Relaxed structures: Cs4PbBr6

In Cs4PbBr6, one Pb atom in 4 was replaced by Cu, Au or Bi. All runs used one cell of 44 atoms, in which the atoms and the lattice relaxed.

Cs4PbBr6 (R-3c), relaxed in r2SCAN:
{"group": "R-3c", "cell": {"a": 13.832, "c": 17.429}, "sites": [["Br", "36f", 0.0287, 0.1922, 0.8987], ["Cs", "6a", 0, 0, 0.25], ["Cs", "18e", 0, 0.3759, 0.75], ["Pb", "6b", 0, 0, 0]]}

Cs4PbBr6 (R-3c), relaxed in r2SCANh:
{"group": "R-3c", "cell": {"a": 13.824, "c": 17.415}, "sites": [["Br", "36f", 0.0286, 0.192, 0.8987], ["Cs", "6a", 0, 0, 0.25], ["Cs", "18e", 0, 0.3758, 0.75], ["Pb", "6b", 0, 0, 0]]}

Cu substituting for Pb in Cs4PbBr6 (R-3c), 1 in 4, spin-polarized, relaxed in r2SCAN:
44
Lattice="-13.716 0.1002 0.0771 6.7712 11.915 0.0232 6.8932 3.8789 -11.6285" pbc="T T T"
Br 5.341 10.025 -10.503
Br 9.322 11.584 -10.457
Br 5.868 14.281 -10.376
Br -4.771 4.224 -10.172
Cs 8.445 7.838 -10.178
Cs 2.527 12.421 -10.217
Cs 2.696 3.504 -10.089
Cs -0.025 7.756 -10.146
Br -0.81 14.001 -10.1
Br 5.258 6.02 -9.721
Pb 6.834 11.916 -8.688
Br 0.823 10.216 -7.629
Br 1.477 5.951 -7.476
Br -2.499 7.512 -7.52
Cs -6.859 4.133 -7.275
Cs 4.243 8.442 -7.287
Cs -2.638 11.425 -7.206
Cs -1.665 3.926 -7.132
Br 7.767 9.583 -6.973
Br 4.366 12.235 -6.927
Br 8.342 13.83 -6.848
Pb -0.03 7.945 -5.77
Br -8.377 2.072 -4.708
Br -4.416 3.674 -4.624
Br -7.811 6.311 -4.572
Cs 1.616 11.973 -4.419
Cs 2.592 4.467 -4.341
Cs 6.809 11.772 -4.3
Cs -4.303 7.476 -4.238
Br -1.543 9.951 -4.054
Br 2.442 8.381 -4.021
Br -0.878 5.677 -3.909
Pb -6.874 3.982 -2.865
Br -5.367 9.934 -1.764
Br 0.785 1.861 -1.467
Cs -2.716 12.4 -1.459
Cs -8.52 8.028 -1.366
Cs -0.017 8.139 -1.399
Br 4.745 11.638 -1.396
Cs -2.561 3.454 -1.313
Br -5.897 1.617 -1.173
Br -9.369 4.3 -1.087
Br -5.382 5.879 -1.045
Cu -6.892 11.945 0.032

Cu substituting for Pb in Cs4PbBr6 (R-3c), 1 in 4, spin-polarized, relaxed in PBEsol:
44
Lattice="-13.489 0.0888 0.0685 6.6676 11.7127 0.0176 6.7758 3.8249 -11.4372" pbc="T T T"
Br 5.248 9.852 -10.345
Br 9.187 11.385 -10.288
Br 5.78 14.055 -10.223
Br -4.677 4.142 -10.014
Cs -0.034 7.646 -9.987
Cs 8.278 7.695 -10.004
Cs 2.501 12.222 -10.049
Br -0.785 13.741 -9.955
Cs 2.67 3.446 -9.929
Br 5.142 5.949 -9.535
Pb 6.729 11.724 -8.551
Br 0.803 10.063 -7.513
Br 1.456 5.852 -7.374
Br -2.474 7.38 -7.404
Cs -6.75 4.058 -7.179
Cs 4.163 8.326 -7.168
Cs -2.611 11.202 -7.08
Cs -1.613 3.862 -7.012
Br 7.641 9.412 -6.846
Br 4.283 12.043 -6.81
Br 8.227 13.616 -6.734
Pb -0.034 7.811 -5.677
Br -8.248 2.028 -4.651
Br -4.331 3.612 -4.567
Br -7.679 6.217 -4.519
Cs 1.568 11.776 -4.364
Cs 2.568 4.422 -4.288
Cs -4.23 7.341 -4.165
Cs 6.7 11.593 -4.242
Br 2.412 8.248 -3.954
Br -1.535 9.787 -3.966
Br -0.86 5.564 -3.839
Pb -6.758 3.912 -2.827
Br -5.297 9.788 -1.719
Br 0.784 1.829 -1.451
Cs -8.375 7.879 -1.357
Cs 0 7.986 -1.378
Br 4.673 11.427 -1.393
Cs -2.661 12.203 -1.441
Cs -2.52 3.371 -1.283
Br -5.79 1.579 -1.149
Br -9.228 4.224 -1.076
Br -5.281 5.794 -1.025
Cu -6.715 11.66 -0.045

Cu substituting for Pb in Cs4PbBr6 (R-3c), 1 in 4, spin-polarized, relaxed in r2SCANh:
44
Lattice="-13.7065 0.0967 0.0739 6.7695 11.9051 0.0217 6.8868 3.8798 -11.6159" pbc="T T T"
Br 5.339 10.018 -10.493
Br 9.314 11.578 -10.445
Br 5.864 14.266 -10.367
Br -4.774 4.225 -10.162
Cs 8.446 7.836 -10.169
Cs 2.523 12.414 -10.21
Cs 2.689 3.502 -10.081
Cs -0.027 7.753 -10.138
Br -0.811 13.995 -10.091
Br 5.268 6.005 -9.724
Pb 6.829 11.907 -8.68
Br 0.824 10.206 -7.623
Br 1.477 5.947 -7.473
Br -2.493 7.507 -7.512
Cs -6.853 4.126 -7.266
Cs 4.244 8.43 -7.286
Cs -2.635 11.416 -7.2
Cs -1.664 3.922 -7.125
Br 7.761 9.579 -6.968
Br 4.367 12.222 -6.922
Br 8.334 13.818 -6.842
Pb -0.028 7.939 -5.767
Br -8.37 2.069 -4.704
Br -4.414 3.67 -4.62
Br -7.804 6.302 -4.57
Cs 1.617 11.962 -4.417
Cs 2.59 4.463 -4.339
Cs 6.805 11.764 -4.294
Cs -4.3 7.469 -4.237
Br -1.537 9.939 -4.054
Br 2.441 8.373 -4.022
Br -0.875 5.674 -3.91
Pb -6.869 3.977 -2.864
Br -5.36 9.921 -1.768
Br 0.782 1.861 -1.464
Cs -2.714 12.386 -1.46
Cs -8.512 8.023 -1.368
Cs -0.013 8.129 -1.4
Br 4.744 11.632 -1.393
Cs -2.559 3.453 -1.317
Br -5.895 1.617 -1.174
Br -9.359 4.296 -1.091
Br -5.38 5.871 -1.047
Cu -6.898 11.949 0.044

Cu substituting for Pb in Cs4PbBr6 (R-3c), 1 in 4, spin-polarized, relaxed in HSE06:
44
Lattice="-13.8716 0.0939 0.0791 6.8544 12.0489 0.0118 6.9751 3.9353 -11.6713" pbc="T T T"
Br 5.427 10.179 -10.547
Br 9.413 11.733 -10.479
Br 5.958 14.424 -10.415
Cs 2.564 12.572 -10.28
Br -4.851 4.278 -10.215
Cs -0.045 7.861 -10.19
Cs 8.539 7.929 -10.208
Br -0.791 14.185 -10.159
Cs 2.738 3.564 -10.129
Br 5.312 6.108 -9.731
Pb 6.918 12.065 -8.724
Br 0.795 10.319 -7.662
Br 1.486 6.058 -7.516
Br -2.496 7.571 -7.538
Cs -6.945 4.182 -7.308
Cs 4.295 8.551 -7.322
Cs -2.69 11.531 -7.205
Cs -1.651 3.962 -7.126
Br 7.843 9.723 -7.012
Br 4.451 12.379 -6.954
Br 8.434 13.974 -6.876
Pb -0.025 8.037 -5.796
Br -8.46 2.11 -4.732
Br -4.491 3.71 -4.65
Br -7.879 6.355 -4.584
Cs 1.611 12.12 -4.477
Cs 2.655 4.545 -4.396
Cs -4.347 7.547 -4.258
Cs 6.904 11.907 -4.315
Br 2.449 8.507 -4.055
Br -1.544 10.026 -4.069
Br -0.836 5.756 -3.929
Pb -6.948 4.016 -2.881
Br -5.398 10.019 -1.82
Br 0.773 1.862 -1.454
Cs -2.752 12.52 -1.473
Cs -8.597 8.125 -1.384
Cs 0.008 8.221 -1.409
Br 4.836 11.769 -1.402
Cs -2.591 3.492 -1.303
Br -5.981 1.656 -1.185
Br -9.45 4.337 -1.12
Br -5.458 5.906 -1.055
Cu -6.972 12.091 0.032

Au substituting for Pb in Cs4PbBr6 (R-3c), 1 in 4, spin-polarized, relaxed in r2SCAN:
{"group": "P-1", "cell": {"a": 13.713, "b": 13.731, "c": 13.968, "alpha": 118.94, "beta": 90.32, "gamma": 118.93}, "sites": [["Au", "1a", 0, 0, 0], ["Br", "2i", 0.0336, 0.4245, 0.59], ["Br", "2i", 0.0673, 0.9403, 0.1276], ["Br", "2i", 0.0971, 0.4273, 0.8961], ["Br", "2i", 0.1223, 0.9357, 0.8676], ["Br", "2i", 0.1716, 0.208, 0.5985], ["Br", "2i", 0.2371, 0.3233, 0.1667], ["Br", "2i", 0.2867, 0.7138, 0.356], ["Br", "2i", 0.3207, 0.7914, 0.9007], ["Br", "2i", 0.3629, 0.0744, 0.6615], ["Br", "2i", 0.3914, 0.5645, 0.6005], ["Br", "2i", 0.4114, 0.0599, 0.347], ["Br", "2i", 0.4551, 0.5698, 0.9053], ["Cs", "2i", 0.0106, 0.3795, 0.1334], ["Cs", "2i", 0.1245, 0.8766, 0.385], ["Cs", "2i", 0.1366, 0.2559, 0.3699], ["Cs", "2i", 0.251, 0.255, 0.8851], ["Cs", "2i", 0.2523, 0.7502, 0.6264], ["Cs", "2i", 0.3593, 0.7425, 0.1235], ["Cs", "2i", 0.3762, 0.1354, 0.1253], ["Cs", "2i", 0.4953, 0.3706, 0.6263], ["Pb", "1f", 0.5, 0, 0.5], ["Pb", "2i", 0.2456, 0.4982, 0.7491]]}

Au substituting for Pb in Cs4PbBr6 (R-3c), 1 in 4, spin-polarized, relaxed in PBEsol:
{"group": "P-1", "cell": {"a": 13.482, "b": 13.504, "c": 13.754, "alpha": 118.98, "beta": 90.3, "gamma": 119.02}, "sites": [["Au", "1a", 0, 0, 0], ["Br", "2i", 0.0324, 0.4243, 0.5889], ["Br", "2i", 0.0678, 0.9397, 0.1284], ["Br", "2i", 0.0959, 0.4269, 0.8965], ["Br", "2i", 0.1235, 0.936, 0.8673], ["Br", "2i", 0.171, 0.2061, 0.5975], ["Br", "2i", 0.2361, 0.3218, 0.166], ["Br", "2i", 0.2855, 0.7111, 0.3541], ["Br", "2i", 0.3212, 0.793, 0.9008], ["Br", "2i", 0.3621, 0.0741, 0.6625], ["Br", "2i", 0.3924, 0.5645, 0.5995], ["Br", "2i", 0.4106, 0.0605, 0.3469], ["Br", "2i", 0.4566, 0.5707, 0.9064], ["Cs", "2i", 0.0095, 0.378, 0.1332], ["Cs", "2i", 0.1246, 0.8754, 0.3863], ["Cs", "2i", 0.136, 0.2553, 0.3697], ["Cs", "2i", 0.2497, 0.255, 0.8851], ["Cs", "2i", 0.2544, 0.7494, 0.6255], ["Cs", "2i", 0.3596, 0.7437, 0.1233], ["Cs", "2i", 0.3757, 0.1363, 0.1257], ["Cs", "2i", 0.4951, 0.3708, 0.6275], ["Pb", "1f", 0.5, 0, 0.5], ["Pb", "2i", 0.2454, 0.4982, 0.749]]}

Au substituting for Pb in Cs4PbBr6 (R-3c), 1 in 4, spin-polarized, relaxed in r2SCANh:
{"group": "P-1", "cell": {"a": 13.701, "b": 13.719, "c": 13.955, "alpha": 118.94, "beta": 90.32, "gamma": 118.93}, "sites": [["Au", "1a", 0, 0, 0], ["Br", "2i", 0.0336, 0.4244, 0.59], ["Br", "2i", 0.0673, 0.9406, 0.1277], ["Br", "2i", 0.0971, 0.4272, 0.896], ["Br", "2i", 0.1219, 0.9359, 0.8679], ["Br", "2i", 0.1717, 0.2082, 0.5984], ["Br", "2i", 0.2372, 0.3234, 0.1666], ["Br", "2i", 0.2869, 0.7141, 0.3562], ["Br", "2i", 0.3205, 0.7911, 0.9006], ["Br", "2i", 0.3632, 0.0745, 0.6615], ["Br", "2i", 0.3912, 0.5645, 0.6007], ["Br", "2i", 0.4114, 0.0598, 0.347], ["Br", "2i", 0.4548, 0.5697, 0.9051], ["Cs", "2i", 0.0107, 0.3795, 0.1332], ["Cs", "2i", 0.1245, 0.8768, 0.3852], ["Cs", "2i", 0.1367, 0.2562, 0.3699], ["Cs", "2i", 0.2509, 0.2548, 0.8849], ["Cs", "2i", 0.2521, 0.7502, 0.6266], ["Cs", "2i", 0.3591, 0.7424, 0.1235], ["Cs", "2i", 0.376, 0.1352, 0.1253], ["Cs", "2i", 0.4954, 0.3706, 0.6262], ["Pb", "1f", 0.5, 0, 0.5], ["Pb", "2i", 0.2456, 0.4982, 0.749]]}

Au substituting for Pb in Cs4PbBr6 (R-3c), 1 in 4, spin-polarized, relaxed in HSE06:
{"group": "P-1", "cell": {"a": 13.871, "b": 13.891, "c": 14.046, "alpha": 119.04, "beta": 90.37, "gamma": 118.95}, "sites": [["Au", "1a", 0, 0, 0], ["Br", "2i", 0.0344, 0.4236, 0.5894], ["Br", "2i", 0.0669, 0.9421, 0.127], ["Br", "2i", 0.0992, 0.4297, 0.8962], ["Br", "2i", 0.1207, 0.9383, 0.8694], ["Br", "2i", 0.1714, 0.2097, 0.5987], ["Br", "2i", 0.2395, 0.3275, 0.1701], ["Br", "2i", 0.2891, 0.7165, 0.355], ["Br", "2i", 0.3191, 0.788, 0.8974], ["Br", "2i", 0.3644, 0.0719, 0.6616], ["Br", "2i", 0.389, 0.5619, 0.6008], ["Br", "2i", 0.4099, 0.0589, 0.3487], ["Br", "2i", 0.4523, 0.5706, 0.9057], ["Cs", "2i", 0.0125, 0.3799, 0.1333], ["Cs", "2i", 0.1244, 0.8761, 0.3874], ["Cs", "2i", 0.1364, 0.2559, 0.3693], ["Cs", "2i", 0.2517, 0.2572, 0.8872], ["Cs", "2i", 0.2524, 0.7466, 0.6231], ["Cs", "2i", 0.3603, 0.7461, 0.1232], ["Cs", "2i", 0.3759, 0.1373, 0.1272], ["Cs", "2i", 0.4949, 0.3703, 0.6271], ["Pb", "1f", 0.5, 0, 0.5], ["Pb", "2i", 0.2448, 0.4977, 0.7488]]}

Bi substituting for Pb in Cs4PbBr6 (R-3c), 1 in 4, spin-polarized, relaxed in r2SCAN:
{"group": "R-3", "cell": {"a": 13.789, "c": 35.101}, "sites": [["Bi", "3a", 0, 0, 0], ["Br", "18f", 0.0273, 0.1889, 0.0535], ["Br", "18f", 0.0289, 0.8359, 0.301], ["Br", "18f", 0.0292, 0.8356, 0.7993], ["Br", "18f", 0.0294, 0.1925, 0.5507], ["Cs", "6c", 0, 0, 0.1275], ["Cs", "6c", 0, 0, 0.3752], ["Cs", "18f", 0.0004, 0.6233, 0.8746], ["Cs", "18f", 0.0022, 0.3779, 0.6257], ["Pb", "3b", 0, 0, 0.5], ["Pb", "6c", 0, 0, 0.2509]]}

Bi substituting for Pb in Cs4PbBr6 (R-3c), 1 in 4, spin-polarized, relaxed in PBEsol:
{"group": "R-3", "cell": {"a": 13.549, "c": 34.514}, "sites": [["Bi", "3a", 0, 0, 0], ["Br", "18f", 0.0277, 0.8376, 0.0536], ["Br", "18f", 0.0291, 0.1944, 0.3013], ["Br", "18f", 0.0295, 0.1947, 0.7996], ["Br", "18f", 0.0298, 0.836, 0.551], ["Cs", "6c", 0, 0, 0.1274], ["Cs", "6c", 0, 0, 0.3751], ["Cs", "18f", 0.0003, 0.378, 0.8746], ["Cs", "18f", 0.0023, 0.6233, 0.6256], ["Pb", "3b", 0, 0, 0.5], ["Pb", "6c", 0, 0, 0.2509]]}
